Relaxed structures: ZrSHBr

One point defect at a time was put into a sheet of ZrSHBr: Zr vacancy; Br vacancy; S-on-Br antisite. The perfect cell has 48 atoms. Its lattice was held, and the atoms relaxed.

A sheet of ZrSHBr, relaxed in r2SCAN:
48
Lattice="10.7027 -6.1792 0 0 12.3585 0 0 0 16.5647" pbc="T T F"
Br 5.351 -3.09 6.515
Br 8.919 -3.09 6.515
Br 0 0 6.515
Br 3.568 0 6.515
Br 7.135 0 6.515
Br 1.784 3.09 6.515
Br 5.351 3.09 6.515
Br 8.919 3.09 6.515
Br 0 6.179 6.515
Br 3.568 6.179 6.515
Br 7.135 6.179 6.515
Br 1.784 9.269 6.515
H 7.135 -4.119 8.344
H 1.784 -1.03 8.344
H 5.351 -1.03 8.344
H 8.919 -1.03 8.344
H 0 2.06 8.344
H 3.568 2.06 8.344
H 7.135 2.06 8.344
H 1.784 5.149 8.344
H 5.351 5.149 8.344
H 8.919 5.149 8.344
H 0 8.239 8.344
H 3.568 8.239 8.344
Zr 8.919 -5.149 8.495
Zr 3.568 -2.06 8.495
Zr 7.135 -2.06 8.495
Zr 1.784 1.03 8.495
Zr 5.351 1.03 8.495
Zr 8.919 1.03 8.495
Zr 0 4.119 8.495
Zr 3.568 4.119 8.495
Zr 7.135 4.119 8.495
Zr 1.784 7.209 8.495
Zr 5.351 7.209 8.495
Zr 0 10.299 8.495
S 5.351 -3.09 10.038
S 8.919 -3.09 10.038
S 0 0 10.038
S 3.568 0 10.038
S 7.135 0 10.038
S 1.784 3.09 10.038
S 5.351 3.09 10.038
S 8.919 3.09 10.038
S 0 6.179 10.038
S 3.568 6.179 10.038
S 7.135 6.179 10.038
S 1.784 9.269 10.038

A sheet of ZrSHBr, relaxed in PBEsol:
48
Lattice="10.5653 -6.0999 0 0 12.1997 0 0 0 16.5647" pbc="T T F"
Br 5.283 -3.05 6.533
Br 8.804 -3.05 6.533
Br 0 0 6.533
Br 3.522 0 6.533
Br 7.044 0 6.533
Br 1.761 3.05 6.533
Br 5.283 3.05 6.533
Br 8.804 3.05 6.533
Br 0 6.1 6.533
Br 3.522 6.1 6.533
Br 7.044 6.1 6.533
Br 1.761 9.15 6.533
H 7.044 -4.067 8.345
H 1.761 -1.017 8.345
H 5.283 -1.017 8.345
H 8.804 -1.017 8.345
H 0 2.033 8.345
H 3.522 2.033 8.345
H 7.044 2.033 8.345
H 1.761 5.083 8.345
H 5.283 5.083 8.345
H 8.804 5.083 8.345
H 0 8.133 8.345
H 3.522 8.133 8.345
Zr 8.804 -5.083 8.482
Zr 3.522 -2.033 8.482
Zr 7.044 -2.033 8.482
Zr 1.761 1.017 8.482
Zr 5.283 1.017 8.482
Zr 8.804 1.017 8.482
Zr 0 4.067 8.482
Zr 3.522 4.067 8.482
Zr 7.044 4.067 8.482
Zr 1.761 7.117 8.482
Zr 5.283 7.117 8.482
Zr 0 10.166 8.482
S 5.283 -3.05 10.033
S 8.804 -3.05 10.033
S 0 0 10.033
S 3.522 0 10.033
S 7.044 0 10.033
S 1.761 3.05 10.033
S 5.283 3.05 10.033
S 8.804 3.05 10.033
S 0 6.1 10.033
S 3.522 6.1 10.033
S 7.044 6.1 10.033
S 1.761 9.15 10.033

A sheet of ZrSHBr, relaxed in r2SCAN+rVV10:
48
Lattice="10.66 -6.1545 0 0 12.3091 0 0 0 16.5647" pbc="T T F"
Br 5.33 -3.077 6.516
Br 8.883 -3.077 6.516
Br 0 0 6.516
Br 3.553 0 6.516
Br 7.107 0 6.516
Br 1.777 3.077 6.516
Br 5.33 3.077 6.516
Br 8.883 3.077 6.516
Br 0 6.155 6.516
Br 3.553 6.155 6.516
Br 7.107 6.155 6.516
Br 1.777 9.232 6.516
H 7.107 -4.103 8.342
H 1.777 -1.026 8.342
H 5.33 -1.026 8.342
H 8.883 -1.026 8.342
H 0 2.052 8.342
H 3.553 2.052 8.342
H 7.107 2.052 8.342
H 1.777 5.129 8.342
H 5.33 5.129 8.342
H 8.883 5.129 8.342
H 0 8.206 8.342
H 3.553 8.206 8.342
Zr 8.883 -5.129 8.494
Zr 3.553 -2.052 8.494
Zr 7.107 -2.052 8.494
Zr 1.777 1.026 8.494
Zr 5.33 1.026 8.494
Zr 8.883 1.026 8.494
Zr 0 4.103 8.494
Zr 3.553 4.103 8.494
Zr 7.107 4.103 8.494
Zr 1.777 7.18 8.494
Zr 5.33 7.18 8.494
Zr 0 10.258 8.494
S 5.33 -3.077 10.041
S 8.883 -3.077 10.041
S 0 0 10.041
S 3.553 0 10.041
S 7.107 0 10.041
S 1.777 3.077 10.041
S 5.33 3.077 10.041
S 8.883 3.077 10.041
S 0 6.155 10.041
S 3.553 6.155 10.041
S 7.107 6.155 10.041
S 1.777 9.232 10.041

A neutral Zr vacancy in a sheet of ZrSHBr, 48-atom cell, spin-polarized, relaxed in r2SCAN:
47
Lattice="10.7027 -6.1792 0 0 12.3585 0 0 0 16.5647" pbc="T T F"
Br 3.639 6.159 6.35
Br 5.403 9.216 6.35
Br 8.945 -3.064 6.374
Br 3.501 -0.038 6.404
Br 7.106 -0.002 6.358
Br 10.701 0.075 6.404
Br 1.771 3.114 6.358
Br 5.341 3.053 6.374
Br 7.23 6.123 6.464
Br 1.788 9.266 6.516
Br 8.965 3.132 6.724
Br 10.688 6.117 6.724
H 7.168 -4.113 8.221
H 5.351 -1.066 8.17
H 8.904 -1.035 8.189
H 3.564 2.074 8.189
H 5.362 5.116 8.221
H 1.814 5.166 8.17
H 3.635 8.199 8.203
Zr 7.12 -2.057 8.326
Zr 5.304 0.972 8.348
H 7.067 1.996 8.258
H 0.02 2.149 8.258
Zr 3.557 4.13 8.326
Zr 0.026 4.188 8.348
Zr 1.854 7.176 8.312
Zr 5.397 7.182 8.348
Zr 3.63 10.253 8.312
Zr 8.963 -4.997 8.414
Zr 8.859 0.96 8.381
Zr 1.813 1.116 8.381
Zr 7.024 4.004 8.414
H 0.879 9.79 9.328
S 8.925 -2.998 9.907
S 3.532 -0.054 9.852
S 7.071 -0.06 9.914
S 5.274 3.038 9.907
S 1.803 3.174 9.914
H 9.719 3.592 9.904
H 10.667 5.234 9.904
S 7.293 6.087 9.854
S 0.028 6.236 9.852
S 3.622 6.168 9.895
S 5.387 9.226 9.895
S 1.887 9.209 10.002
S 0.03 0.363 10.2
S 8.619 2.881 10.2

A neutral Zr vacancy in a sheet of ZrSHBr, 48-atom cell, spin-polarized, relaxed in PBEsol:
47
Lattice="10.5653 -6.0999 0 0 12.1997 0 0 0 16.5647" pbc="T T F"
Br 8.825 -3.019 6.387
Br 3.452 -0.04 6.443
Br 7.007 -0.004 6.385
Br 5.265 3.015 6.387
Br 1.745 3.082 6.385
Br 3.569 6.09 6.38
Br -0.001 6.179 6.443
Br 5.313 9.113 6.38
Br 7.122 6.054 6.451
Br 1.738 9.162 6.644
Br 8.851 3.072 6.686
Br 0.004 12.147 6.686
H 7.059 -4.057 8.201
H 5.289 -1.036 8.194
H 8.789 -1.014 8.199
H 3.511 2.044 8.199
H 6.979 1.992 8.239
H 0.002 2.108 8.239
H 1.78 5.087 8.194
H 5.281 5.064 8.201
H 3.591 8.092 8.226
Zr 7.045 -2.036 8.318
Zr 5.233 0.985 8.336
Zr 0.002 4.124 8.336
Zr 3.524 4.065 8.318
Zr 5.336 7.085 8.335
Zr 8.812 -4.988 8.371
Zr 8.72 0.969 8.368
Zr 1.759 1.112 8.368
Zr 6.964 4.011 8.371
Zr 1.849 7.07 8.351
Zr 3.605 10.112 8.351
H 0.915 9.637 9.566
H 9.646 3.533 9.708
H 0.002 11.228 9.708
S 8.807 -2.979 9.904
S 3.451 -0.049 9.854
S 6.982 -0.039 9.903
S 5.222 3.011 9.904
S 1.763 3.121 9.903
S 3.581 6.069 9.898
S 7.118 6.056 9.861
S 0.006 6.184 9.854
S 5.338 9.112 9.898
S 0.003 0.316 10.144
S 8.531 2.887 10.144
S 1.999 9.011 10.102

A neutral Zr vacancy in a sheet of ZrSHBr, 48-atom cell, spin-polarized, relaxed in r2SCAN+rVV10:
47
Lattice="10.66 -6.1545 0 0 12.3091 0 0 0 16.5647" pbc="T T F"
Br 8.909 -3.058 6.379
Br 3.492 -0.032 6.404
Br 7.083 -0.001 6.363
Br 10.656 0.068 6.404
Br 5.325 3.044 6.379
Br 1.765 3.096 6.363
Br 3.623 6.134 6.352
Br 5.382 9.181 6.352
Br 7.201 6.099 6.471
Br 1.782 9.228 6.496
Br 8.939 3.123 6.728
Br 10.648 6.082 6.728
H 7.137 -4.098 8.224
H 5.33 -1.059 8.169
H 8.87 -1.033 8.191
H 3.553 2.065 8.191
H 1.805 5.144 8.169
H 5.34 5.099 8.224
H 3.611 8.172 8.2
Zr 7.091 -2.05 8.328
Zr 5.288 0.971 8.348
H 7.046 1.99 8.26
H 0.022 2.133 8.26
Zr 3.544 4.114 8.328
Zr 0.026 4.165 8.348
Zr 1.838 7.151 8.305
Zr 5.37 7.156 8.349
Zr 3.608 10.218 8.305
Zr 8.926 -4.985 8.418
Zr 8.832 0.959 8.382
Zr 1.808 1.103 8.382
Zr 7.003 3.993 8.418
H 0.859 9.761 9.253
S 8.889 -2.99 9.913
S 3.523 -0.053 9.858
S 7.047 -0.059 9.918
S 5.256 3.028 9.913
S 1.797 3.157 9.918
H 9.695 3.579 9.911
H 10.63 5.199 9.911
S 3.599 6.148 9.898
S 7.258 6.066 9.866
S 0.03 6.205 9.858
S 5.357 9.194 9.898
S 1.843 9.192 9.977
S 0.031 0.355 10.204
S 8.591 2.871 10.204

A neutral Br vacancy in a sheet of ZrSHBr, 48-atom cell, spin-polarized, relaxed in r2SCAN:
47
Lattice="10.7027 -6.1792 0 0 12.3585 0 0 0 16.5647" pbc="T T F"
Br 5.345 -3.086 6.504
Br 8.938 -3.145 6.524
Br 3.51 0.011 6.524
Br 7.135 0 6.499
Br 1.764 3.034 6.524
Br 5.358 3.094 6.504
Br 8.957 3.134 6.524
Br 0 6.171 6.504
Br 3.568 6.179 6.499
Br 7.193 6.19 6.524
Br 1.745 9.313 6.524
H 1.702 -0.982 8.263
H 5.342 -1.024 8.325
H 8.919 -1.041 8.325
H 0 1.965 8.263
H 7.145 2.065 8.325
H 1.784 5.138 8.325
H 5.361 5.155 8.325
H 9.001 5.197 8.263
H 3.558 8.245 8.325
H 7.123 -4.112 8.361
H 3.58 2.067 8.361
H 0 8.225 8.361
Zr 3.553 -2.052 8.492
Zr 7.131 -2.062 8.481
Zr 5.352 1.035 8.481
Zr 8.923 1.027 8.481
Zr 0 4.103 8.492
Zr 3.572 4.117 8.481
Zr 7.149 4.128 8.492
Zr 1.78 7.207 8.481
Zr 5.351 7.214 8.481
Zr 8.916 -5.148 8.589
Zr 1.787 1.031 8.589
Zr 0 10.296 8.589
S 5.343 -3.085 10.022
S 7.135 0 10.021
S 5.36 3.095 10.022
S 0 6.169 10.022
S 3.568 6.179 10.021
S 8.92 -3.062 10.057
S 0 0 10.123
S 3.591 -0.014 10.057
S 1.783 3.117 10.057
S 8.895 3.077 10.057
S 7.112 6.165 10.057
S 1.808 9.256 10.057

A neutral Br vacancy in a sheet of ZrSHBr, 48-atom cell, spin-polarized, relaxed in PBEsol:
47
Lattice="10.5653 -6.0999 0 0 12.1997 0 0 0 16.5647" pbc="T T F"
Br 8.817 -3.102 6.543
Br 5.271 -3.043 6.525
Br 3.47 0.015 6.543
Br 7.044 0 6.52
Br 1.748 2.998 6.543
Br 5.294 3.057 6.525
Br 8.843 3.087 6.543
Br 0 6.086 6.525
Br 3.522 6.1 6.52
Br 7.095 6.115 6.543
Br 1.722 9.187 6.543
H 1.69 -0.976 8.253
H 5.271 -1.01 8.329
H 8.805 -1.03 8.329
H 0 1.951 8.253
H 7.055 2.04 8.329
H 1.761 5.07 8.329
H 5.294 5.09 8.329
H 8.875 5.124 8.253
H 3.511 8.14 8.329
H 7.03 -4.059 8.364
H 3.536 2.041 8.364
H 0 8.117 8.364
Zr 3.504 -2.023 8.48
Zr 7.037 -2.034 8.47
Zr 5.286 1.023 8.47
Zr 8.808 1.011 8.47
Zr 0 4.046 8.48
Zr 3.529 4.066 8.47
Zr 7.062 4.077 8.48
Zr 1.757 7.111 8.47
Zr 5.28 7.123 8.47
Zr 8.795 -5.078 8.57
Zr 1.771 1.022 8.57
Zr 0 10.155 8.57
S 5.271 -3.043 10.019
S 7.044 0 10.019
S 5.294 3.057 10.019
S 0 6.087 10.019
S 3.522 6.1 10.019
S 8.801 -3.025 10.052
S 0 0 10.101
S 3.545 -0.009 10.052
S 8.784 3.034 10.052
S 1.765 3.075 10.052
S 7.02 6.09 10.052
S 1.781 9.134 10.052

A neutral Br vacancy in a sheet of ZrSHBr, 48-atom cell, spin-polarized, relaxed in r2SCAN+rVV10:
47
Lattice="10.66 -6.1545 0 0 12.3091 0 0 0 16.5647" pbc="T T F"
Br 5.323 -3.073 6.506
Br 8.902 -3.131 6.525
Br 3.497 0.011 6.525
Br 7.107 0 6.501
Br 1.758 3.023 6.525
Br 5.337 3.081 6.506
Br 8.921 3.121 6.525
Br 0 6.146 6.506
Br 3.553 6.155 6.501
Br 7.163 6.165 6.525
Br 1.739 9.275 6.525
H 1.698 -0.98 8.262
H 5.32 -1.02 8.323
H 8.883 -1.037 8.323
H 0 1.961 8.262
H 7.116 2.057 8.323
H 1.776 5.118 8.323
H 5.34 5.134 8.323
H 8.962 5.174 8.262
H 3.544 8.212 8.323
H 7.095 -4.096 8.358
H 3.565 2.058 8.358
H 0 8.192 8.358
Zr 7.102 -2.054 8.48
Zr 3.539 -2.043 8.491
Zr 5.33 1.031 8.48
Zr 8.887 1.023 8.48
Zr 0 4.087 8.491
Zr 3.558 4.101 8.48
Zr 7.121 4.111 8.491
Zr 1.773 7.178 8.48
Zr 5.33 7.185 8.48
Zr 8.881 -5.127 8.584
Zr 1.779 1.027 8.584
Zr 0 10.255 8.584
S 5.321 -3.072 10.025
S 7.107 0 10.025
S 5.338 3.082 10.025
S 0 6.145 10.025
S 3.553 6.155 10.025
S 8.883 -3.051 10.059
S 0 0 10.124
S 3.576 -0.013 10.059
S 1.777 3.103 10.059
S 8.861 3.064 10.059
S 7.084 6.141 10.059
S 1.799 9.219 10.059

A neutral S-on-Br antisite in a sheet of ZrSHBr, 48-atom cell, spin-polarized, relaxed in r2SCAN:
48
Lattice="10.7027 -6.1792 0 0 12.3585 0 0 0 16.5647" pbc="T T F"
Br 5.364 -3.097 6.499
Br 8.94 -3.099 6.512
Br 3.549 -0.013 6.512
Br 7.135 0 6.494
Br 1.763 3.081 6.512
Br 5.339 3.082 6.499
Br 8.916 3.112 6.512
Br 0 6.194 6.499
Br 3.568 6.179 6.494
Br 7.153 6.166 6.512
Br 1.786 9.291 6.512
S 0 0 6.825
H 7.154 -4.13 8.349
H 5.364 -1.04 8.335
H 8.921 -1.014 8.335
H 3.549 2.049 8.349
H 7.12 2.054 8.335
H 5.339 5.139 8.335
H 1.782 5.165 8.335
H 3.583 8.233 8.335
H 0 8.261 8.349
H 1.808 -1.044 8.416
H 0 2.088 8.416
H 8.894 5.135 8.416
Zr 8.977 -5.183 8.484
Zr 3.577 -2.065 8.484
Zr 7.152 -2.069 8.466
Zr 1.726 0.996 8.484
Zr 5.335 1.02 8.466
Zr 8.918 1.049 8.466
Zr 0 4.13 8.484
Zr 3.551 4.111 8.466
Zr 7.126 4.114 8.484
Zr 1.785 7.228 8.466
Zr 5.367 7.199 8.466
Zr 0 10.366 8.484
S 5.372 -3.101 10.017
S 8.923 -3.063 10.022
S 3.589 -0.017 10.022
S 7.135 0 10.009
S 1.78 3.116 10.022
S 5.331 3.078 10.017
S 8.894 3.08 10.022
S 0 6.203 10.017
S 3.568 6.179 10.009
S 7.114 6.162 10.022
S 1.809 9.259 10.022
S 0 0 10.125

A neutral S-on-Br antisite in a sheet of ZrSHBr, 48-atom cell, spin-polarized, relaxed in PBEsol:
48
Lattice="10.5653 -6.0999 0 0 12.1997 0 0 0 16.5647" pbc="T T F"
Br 5.294 -3.056 6.518
Br 8.824 -3.061 6.531
Br 3.502 -0.012 6.531
Br 7.044 0 6.513
Br 1.741 3.039 6.531
Br 5.271 3.043 6.518
Br 8.804 3.073 6.531
Br 0 6.113 6.518
Br 3.522 6.1 6.513
Br 7.063 6.088 6.531
Br 1.761 9.173 6.531
S 0 0 6.815
H 5.296 -1.026 8.339
H 8.806 -1.001 8.339
H 7.029 2.027 8.339
H 1.759 5.099 8.339
H 5.27 5.073 8.339
H 3.537 8.127 8.339
H 7.065 -4.079 8.353
H 1.782 -1.029 8.414
H 3.5 2.021 8.353
H 0 2.058 8.414
H 8.783 5.071 8.414
H 0 8.158 8.353
Zr 8.856 -5.113 8.472
Zr 3.531 -2.038 8.471
Zr 7.06 -2.041 8.454
Zr 1.709 0.987 8.472
Zr 5.268 1.007 8.454
Zr 8.803 1.035 8.454
Zr 0 4.077 8.471
Zr 3.506 4.059 8.454
Zr 7.035 4.061 8.471
Zr 1.762 7.134 8.454
Zr 5.298 7.107 8.454
Zr 0 10.226 8.472
S 5.302 -3.061 10.011
S 8.808 -3.024 10.016
S 3.542 -0.016 10.016
S 7.044 0 10.004
S 5.263 3.039 10.011
S 8.78 3.04 10.016
S 1.757 3.076 10.016
S 0 6.122 10.011
S 3.522 6.1 10.004
S 7.023 6.084 10.016
S 1.785 9.14 10.016
S 0 0 10.109

A neutral S-on-Br antisite in a sheet of ZrSHBr, 48-atom cell, spin-polarized, relaxed in r2SCAN+rVV10:
48
Lattice="10.66 -6.1545 0 0 12.3091 0 0 0 16.5647" pbc="T T F"
Br 5.342 -3.084 6.5
Br 8.903 -3.086 6.513
Br 3.536 -0.013 6.513
Br 7.107 0 6.495
Br 1.757 3.068 6.513
Br 5.318 3.07 6.5
Br 8.881 3.099 6.513
Br 7.124 6.142 6.513
Br 0 6.168 6.5
Br 3.553 6.155 6.495
Br 1.779 9.254 6.513
S 0 0 6.819
H 7.125 -4.114 8.347
H 5.343 -1.036 8.334
H 8.885 -1.01 8.334
H 3.535 2.041 8.347
H 7.092 2.045 8.334
H 1.775 5.145 8.334
H 5.317 5.119 8.334
H 0 8.228 8.347
H 3.568 8.2 8.334
H 1.801 -1.04 8.413
H 0 2.08 8.413
H 8.859 5.114 8.413
Zr 8.939 -5.161 8.482
Zr 3.562 -2.057 8.483
Zr 7.123 -2.06 8.465
Zr 1.721 0.993 8.482
Zr 5.314 1.016 8.465
Zr 8.882 1.044 8.465
Zr 0 4.113 8.483
Zr 3.537 4.095 8.465
Zr 7.098 4.098 8.483
Zr 1.777 7.199 8.465
Zr 5.346 7.17 8.465
Zr 0 10.322 8.482
S 5.35 -3.089 10.02
S 8.887 -3.051 10.025
S 3.574 -0.016 10.025
S 7.107 0 10.013
S 1.773 3.104 10.025
S 5.31 3.066 10.02
S 8.859 3.067 10.025
S 7.086 6.138 10.025
S 0 6.178 10.02
S 3.553 6.155 10.013
S 1.801 9.222 10.025
S 0 0 10.124
